Relaxed structures: Pd4GeSe8

One point defect at a time was put into Pd4GeSe8: Pd vacancy (site 2 of 2); H interstitial. The perfect cell has 26 atoms. Its lattice was held, and the atoms relaxed.

Pd4GeSe8 (R-3m), relaxed in r2SCAN:
{"group": "R-3m", "cell": {"a": 7.465, "c": 17.91}, "sites": [["Ge", "3b", 0, 0, 0.5], ["Pd", "3a", 0, 0, 0], ["Pd", "9e", 0, 0.5, 0], ["Se", "6c", 0, 0, 0.2589], ["Se", "18h", 0.0094, 0.5047, 0.2572]]}

Pd4GeSe8 (R-3m), relaxed in PBEsol:
{"group": "R-3m", "cell": {"a": 7.432, "c": 17.543}, "sites": [["Ge", "3b", 0, 0, 0.5], ["Pd", "3a", 0, 0, 0], ["Pd", "9e", 0, 0.5, 0], ["Se", "6c", 0, 0, 0.2583], ["Se", "18h", 0.0077, 0.5038, 0.2575]]}

A neutral Pd vacancy (site 2 of 2) in Pd4GeSe8 (R-3m), 26-atom cell, relaxed in r2SCAN:
{"group": "C2/m", "cell": {"a": 12.93, "b": 7.465, "c": 12.694, "beta": 109.85}, "sites": [["Ge", "4i", 0.2376, 0, 0.7417], ["Pd", "2a", 0, 0, 0], ["Pd", "2b", 0, 0.5, 0], ["Pd", "2d", 0, 0.5, 0.5], ["Pd", "4e", 0.25, 0.25, 0], ["Pd", "4f", 0.25, 0.25, 0.5], ["Se", "4i", 0.1292, 0.5, 0.8891], ["Se", "4i", 0.1316, 0.5, 0.3896], ["Se", "4i", 0.1361, 0, 0.8838], ["Se", "4i", 0.1762, 0, 0.3592], ["Se", "8j", 0.1132, 0.2087, 0.5965], ["Se", "8j", 0.1216, 0.2532, 0.1118]]}

A neutral Pd vacancy (site 2 of 2) in Pd4GeSe8 (R-3m), 26-atom cell, relaxed in PBEsol:
{"group": "C2/m", "cell": {"a": 12.873, "b": 7.432, "c": 12.458, "beta": 110.15}, "sites": [["Ge", "4i", 0.2383, 0, 0.7425], ["Pd", "2a", 0, 0, 0], ["Pd", "2b", 0, 0.5, 0], ["Pd", "2d", 0, 0.5, 0.5], ["Pd", "4e", 0.25, 0.25, 0], ["Pd", "4f", 0.25, 0.25, 0.5], ["Se", "4i", 0.1289, 0.5, 0.8891], ["Se", "4i", 0.1329, 0, 0.8871], ["Se", "4i", 0.1333, 0.5, 0.3866], ["Se", "4i", 0.1889, 0, 0.3524], ["Se", "8j", 0.1065, 0.2103, 0.5879], ["Se", "8j", 0.1234, 0.2543, 0.1148]]}

A neutral H interstitial in Pd4GeSe8 (R-3m), 26-atom cell, relaxed in r2SCAN:
27
Lattice="-3.7327 6.4652 0 3.7327 6.4652 0 -3.7327 2.1551 -11.9399" pbc="T T T"
Pd -3.715 8.625 -11.936
Se -3.715 4.376 -10.589
Se -5.524 7.519 -10.574
Se -1.907 7.519 -10.574
Se -3.715 10.772 -10.61
Ge -3.715 6.442 -8.95
Se 0.017 8.248 -7.51
Se -3.715 8.566 -7.371
Se -1.958 5.388 -7.316
Se -1.74 11.854 -7.316
Pd 0.017 10.581 -6.128
Pd -5.573 7.541 -5.984
Pd -1.858 7.541 -5.984
Pd -3.715 10.771 -5.997
H -3.715 5.449 -4.805
Se -1.94 3.202 -4.665
Se -1.758 9.667 -4.665
Se 0.017 6.511 -4.639
Se -3.715 6.94 -4.368
Ge 0.017 8.628 -3.008
Se -1.789 7.572 -1.359
Se 1.824 7.572 -1.359
Se 0.017 10.711 -1.372
Se 0.017 4.32 -1.33
Pd -1.852 3.236 -0.003
Pd -3.715 6.461 -0.004
Pd -1.846 9.702 -0.003

A neutral H interstitial in Pd4GeSe8 (R-3m), 26-atom cell, relaxed in PBEsol:
27
Lattice="-3.7162 6.4367 0 3.7162 6.4367 0 -3.7162 2.1456 -11.6956" pbc="T T T"
Pd -3.699 8.588 -11.691
Se -3.699 4.344 -10.382
Se -5.512 7.493 -10.358
Se -1.886 7.493 -10.358
Se -3.699 10.723 -10.382
Ge -3.699 6.418 -8.772
Se 0.017 8.224 -7.37
Se -1.935 5.361 -7.162
Se -3.699 8.54 -7.218
Se -1.746 11.798 -7.162
Pd 0.017 10.527 -6.011
Pd -5.545 7.507 -5.86
Pd -1.853 7.507 -5.86
Pd -3.699 10.726 -5.875
H -3.699 5.393 -4.711
Se -1.916 3.191 -4.574
Se -1.766 9.628 -4.574
Se 0.017 6.475 -4.545
Se -3.699 6.924 -4.257
Ge 0.017 8.586 -2.944
Se 0.017 4.304 -1.31
Se -1.792 7.533 -1.33
Se 1.826 7.533 -1.33
Se 0.017 10.675 -1.334
Pd -1.845 3.223 -0.002
Pd -3.699 6.433 -0.006
Pd -1.837 9.659 -0.002
